Monoclinic GaY5N6 from first principles

This crystal was built from GaAl5N6 (Cm; itself made from AlN by substitution) by replacing Al by Y.

Method
PBE: plane-wave DFT (VASP), gave the structure
PBE0@PBE: hybrid DFT (GPAW), at the PBE geometry
PET-MAD-S 1.6: machine-learned potential, relaxed for itself

Computing times, on virtual CPUs of a shared server
Method | k-points | One run
PBE (VASP) | 8×8×3 | not given
r2SCAN (GPAW) | 8×8×3 | 37 min on 8 CPUs
PBE0@PBE (GPAW) | 4×4×2 | 12 min on 4 CPUs
PET-MAD-S 1.6 | n/a | under 1 s on 1 CPU
One run is the wall time to compute the 12-atom cell from scratch, at fixed geometry with those k-points, plus any analysis of its bands, orbitals and charges, which differs between methods.

The cell's proportions changed by 26% as it relaxed.

Structure
The crystal is monoclinic (Cm). Its primitive cell in POSCAR format:
GaY5N6
1.0
-3.8621 0 0
-1.9311 -6.0255 0.6224
0 1.1946 8.3888
N Y Ga
6 5 1
Direct
0.5657 0.8687 0.9284
0.2976 0.4048 0.9696
0.9167 0.1665 0.2211
0.6502 0.6996 0.3175
0.2503 0.4994 0.5901
0.9728 0.0544 0.6312
0.7385 0.523 0.0837
0.1258 0.7484 0.7997
0.0709 0.8583 0.3918
0.406 0.188 0.743
0.799 0.4019 0.4642
0.4464 0.1071 0.0998

Properties
Property | Method and value
Band gap (eV) | PBE gives 1.01, PBE0@PBE gives 2.62
Formation energy (eV/atom) | PBE gives −1.343, PET-MAD-S 1.6 gives −1.586
Volume per atom (Å³) | PBE gives 16.51, PET-MAD-S 1.6 gives 16.34
Bulk modulus (GPa) | PET-MAD-S 1.6 gives 122
Harmonic-mean electron mass (m_e) | PBE gives 0.286
Harmonic-mean hole mass (m_e) | PBE gives 0.43

In PBE the gap is direct; the valence edge is mainly N p.

Stability
At 0 K, PET-MAD-S 1.6 finds no imaginary vibration in a supercell of 48 atoms.